TaVS2Se2 (P3m1)

This crystal was derived from TaMoS2Se2 (P3m1; itself made from MoSe2 by substitution) by replacing Mo by V.

Method
GPAW relaxed the cell in PBE+D3(BJ), with GPAW's PBE PAW data sets, plane waves to 550 eV, Gaussian smearing of 0.1 eV, D3(BJ) dispersion. That geometry also served for LDA (VASP).

Computing times, on virtual CPUs of a shared server
Method | k-points | One run
PBE+D3(BJ) (GPAW) | 13×13×3 | 2.8 min on 4 CPUs
LDA (VASP) | 13×13×3 | not given
One run is the wall time to compute the 6-atom cell from scratch, at fixed geometry with those k-points, plus any analysis of its bands, orbitals and charges, which differs between methods.

The density of states is a broadened average over interpolated bands, and can be 20% or more from the value at the Fermi level itself. The formation energy's elemental references include the S8 molecule. The spins were started parallel, and another order may lie lower.

Properties
Formation energy (eV/atom): PBE+D3(BJ) gives −0.909
Spin moment per atom (μB): PBE+D3(BJ) gives 0.15, LDA gives 0.12
Volume per atom (Å³): PBE+D3(BJ) gives 19.09
Density of states at E_F (states/eV per atom): PBE+D3(BJ) gives 0.61, LDA gives 0.75

It has no band gap in PBE+D3(BJ), and the states at the Fermi level are mainly Ta d and V d.

Structure
{"space_group": "P3m1 (No. 156)", "abc_angstrom": [3.3, 3.3, 12.145], "angles": [90, 90, 120], "sites": [["S", "1a", 0, 0, 0.8721], ["S", "1b", 0.3333, 0.6667, 0.3822], ["Se", "1a", 0, 0, 0.6223], ["Se", "1b", 0.3333, 0.6667, 0.1111], ["V", "1b", 0.3333, 0.6667, 0.7573], ["Ta", "1a", 0, 0, 0.255]]}